Mg3Pt2In2 (R-3m)

This crystal was built from Mg3Ni2In2 (R-3m) by replacing Ni by Pt.

Structure relaxed by r2SCAN in our DFT code. Relaxed separately: PBEsol (our DFT code), the machine-learned potential MACE-MPA-0 and BEEF-vdW (VASP).

Computing times, on virtual CPUs of a shared AMD EPYC server
Method | k-points | One run
r2SCAN (our DFT code) | 9×9×9 | 76 s on 1 CPU
PBEsol (our DFT code) | 9×9×9 | 53 s on 1 CPU
BEEF-vdW (VASP) | 9×9×9 | not given
r2SCAN+rVV10 (our DFT code) | 9×9×9 | 51 s on 1 CPU
HSE06 (our DFT code) | 7×7×7 | 62 s on 6 CPUs
MACE-MPA-0 | n/a | under 1 s on 1 CPU
One run is the wall time to compute the 7-atom cell from scratch, at fixed geometry with those k-points, plus any analysis of its bands, orbitals and charges, which differs between methods.

BEEF-vdW is a GGA with nonlocal correlation for dispersion forces, fitted with surface chemistry in mind. The density of states is a broadened average over interpolated bands, and can be 20% or more from the value at the Fermi level itself.

Property | r2SCAN | PBEsol | MACE-MPA-0 | BEEF-vdW
Formation energy (eV/atom) | −0.646 | −0.569 | −0.573 | −0.520
Volume per atom (Å³) | 19.17 | 18.93 | 19.64 | 19.98
Bulk modulus (GPa) | 97 | 95 | 75 | n/a
Density of states at E_F (states/eV per atom) | 0.28 | 0.29 | n/a | 0.31
Shear modulus (GPa) | 29 | 27 | 13 | n/a
Debye temperature from elasticity (K) | 230 | 223 | 156 | n/a
Highest phonon at Γ (cm⁻¹) | n/a | 303 | 290 | n/a

It has no band gap in r2SCAN. It has none in HSE06 either.

At 0 K, PBEsol finds no imaginary vibration at the zone centre, though MACE-MPA-0 finds a vibration that is very soft or unstable.

The crystal is trigonal (R-3m). Its primitive cell in extended XYZ format, in Å:
7
Lattice="-4.632 0 0 2.316 -4.0114 0 2.316 1.3371 7.2202" pbc="T T T"
Mg 0 0 0
Mg 0 0 2.916
Mg 0 -2.674 4.304
Pt 0 0 5.592
Pt 0 -2.674 1.628
In -2.316 -1.337 1.373
In 2.316 -1.337 5.847